Relaxed structures: Nb

Films of Nb with (111) faces were cut to different thicknesses. Each has the bulk's composition, and bare surfaces. The in-plane lattice was held at the bulk's, and all atoms relaxed.

The (111) surface of Nb (Im-3m), 3.8 Å film, relaxed in PBEsol (VASP):
4
Lattice="4.62 0 0 -2.31 4.0011 0 0 0 15.8292" pbc="T T F"
Nb 2.31 1.334 6.718
Nb 0 2.667 7.729
Nb 0 0 8.101
Nb 2.31 1.334 9.111

The (111) surface of Nb (Im-3m), 8.5 Å film, relaxed in PBEsol (VASP):
9
Lattice="4.62 0 0 -2.31 4.0011 0 0 0 20.5445" pbc="T T F"
Nb 2.31 1.334 6.818
Nb 0 2.667 7.537
Nb 0 0 8.316
Nb 2.31 1.334 9.391
Nb 0 2.667 10.272
Nb 0 0 11.154
Nb 2.31 1.334 12.228
Nb 0 2.667 13.008
Nb 0 0 13.726

The (111) surface of Nb (Im-3m), 13.2 Å film, relaxed in PBEsol (VASP):
14
Lattice="4.62 0 0 -2.31 4.0011 0 0 0 25.2598" pbc="T T F"
Nb 2.31 1.334 6.826
Nb 0 2.667 7.512
Nb 0 0 8.324
Nb 2.31 1.334 9.385
Nb 0 2.667 10.25
Nb 0 0 11.216
Nb 2.31 1.334 12.197
Nb 0 2.667 13.063
Nb 0 0 14.043
Nb 2.31 1.334 15.009
Nb 0 2.667 15.875
Nb 0 0 16.935
Nb 2.31 1.334 17.748
Nb 0 2.667 18.434

The (111) surface of Nb (Im-3m), 17.9 Å film, relaxed in PBEsol (VASP):
19
Lattice="4.62 0 0 -2.31 4.0011 0 0 0 29.9751" pbc="T T F"
Nb 2.31 1.334 6.839
Nb 0 2.667 7.512
Nb 0 0 8.328
Nb 2.31 1.334 9.391
Nb 0 2.667 10.268
Nb 0 0 11.218
Nb 2.31 1.334 12.172
Nb 0 2.667 13.094
Nb 0 0 14.026
Nb 2.31 1.334 14.988
Nb 0 2.667 15.949
Nb 0 0 16.881
Nb 2.31 1.334 17.803
Nb 0 2.667 18.757
Nb 0 0 19.708
Nb 2.31 1.334 20.584
Nb 0 2.667 21.647
Nb 0 0 22.463
Nb 2.31 1.334 23.136
